Relaxed structures: YClBr2

In YClBr2, a fraction x of the Br atoms was replaced by I. Every composition used one cell of 8 atoms with 4 of these sites, and the atoms and the lattice relaxed.

YClBr2 (C2/m), relaxed in LDA (GPAW):
{"group": "C2/m", "cell": {"a": 7.002, "b": 11.632, "c": 6.489, "beta": 110.16}, "sites": [["Br", "8j", 0.243, 0.1704, 0.7454], ["Cl", "4i", 0.2071, 0, 0.2442], ["Y", "4g", 0, 0.1659, 0]]}

Y2Cl2IBr3 (P1), relaxed in rVV10 (our DFT code):
8
Lattice="-6.9219 0.0473 -0.0241 3.3262 -6.3239 0.0657 1.191 1.9822 6.4148" pbc="T T T"
Y -5.213 -1.001 0.03
Y 1.67 -5.276 0.072
Cl -0.49 -0.796 1.536
Br -4.125 -3.126 1.553
Br -0.632 -5.367 1.699
I 1.581 -1.179 4.732
Br -1.731 1.077 4.81
Cl -1.87 -3.49 4.979

Y2Cl2IBr3 (P1), relaxed in r2SCAN+D3(BJ) (our DFT code):
8
Lattice="-6.9381 0.038 0.0051 3.3253 -6.3019 0.045 1.169 1.9863 6.5384" pbc="T T T"
Y -5.226 -1 0.047
Y 1.661 -5.265 0.059
Cl -0.465 -0.775 1.522
Br -4.203 -3.126 1.568
Br -0.616 -5.388 1.679
I 1.613 -1.159 4.835
Br -1.78 1.098 4.971
Cl -1.927 -3.482 5.135

YClIBr (C2), relaxed in rVV10 (our DFT code):
{"group": "C2", "cell": {"a": 7.289, "b": 12.143, "c": 6.931, "beta": 106.76}, "sites": [["Br", "4c", 0.2404, 0.3297, 0.2333], ["Cl", "4c", 0.1956, 0.0026, 0.2244], ["I", "4c", 0.2392, 0.6646, 0.273], ["Y", "2a", 0, 0.1665, 0], ["Y", "2a", 0, 0.8396, 0]]}

YClIBr (C2), relaxed in r2SCAN+D3(BJ) (our DFT code):
{"group": "C2", "cell": {"a": 7.306, "b": 12.137, "c": 7.052, "beta": 106.32}, "sites": [["Br", "4c", 0.2411, 0.3266, 0.226], ["Cl", "4c", 0.1892, 0.0025, 0.2172], ["I", "4c", 0.2413, 0.6681, 0.2675], ["Y", "2a", 0, 0.1662, 0], ["Y", "2a", 0, 0.8394, 0]]}

YClIBr (C2), relaxed in LDA (GPAW):
{"group": "C2", "cell": {"a": 7.152, "b": 11.8, "c": 6.788, "beta": 106.69}, "sites": [["Br", "4c", 0.2432, 0.3286, 0.2333], ["Cl", "4c", 0.1915, 0.0028, 0.225], ["I", "4c", 0.2423, 0.6655, 0.2737], ["Y", "2a", 0, 0.1672, 0], ["Y", "2a", 0, 0.839, 0]]}

Y2Cl2I3Br (P1), relaxed in rVV10 (our DFT code):
8
Lattice="-7.259 -0.0845 -0.031 3.3708 -6.2133 0.1072 1.2907 1.9509 6.6933" pbc="T T T"
Cl -0.519 -0.824 1.455
I -0.873 -5.156 1.79
I -4.414 -3.168 1.832
I -1.744 0.786 4.935
Br 1.927 -1.157 5.137
Cl -2.128 -3.533 5.229
Y -4.268 0.874 6.647
Y 2.919 -3.26 6.747

YClI2 (C2/m), relaxed in rVV10 (our DFT code):
{"group": "C2/m", "cell": {"a": 7.493, "b": 12.375, "c": 7.211, "beta": 108.87}, "sites": [["Cl", "4i", 0.1972, 0, 0.2187], ["I", "8j", 0.249, 0.3339, 0.2584], ["Y", "4g", 0, 0.1609, 0]]}

YClI2 (C2/m), relaxed in r2SCAN+D3(BJ) (our DFT code):
{"group": "C2/m", "cell": {"a": 7.523, "b": 12.366, "c": 7.348, "beta": 108.5}, "sites": [["Cl", "4i", 0.1911, 0, 0.2108], ["I", "8j", 0.2489, 0.1696, 0.748], ["Y", "4g", 0, 0.1609, 0]]}

YClI2 (C2/m), relaxed in LDA (GPAW):
{"group": "C2/m", "cell": {"a": 7.366, "b": 12.018, "c": 7.076, "beta": 108.94}, "sites": [["Cl", "4i", 0.1925, 0, 0.219], ["I", "8j", 0.2465, 0.1676, 0.741], ["Y", "4g", 0, 0.1617, 0]]}
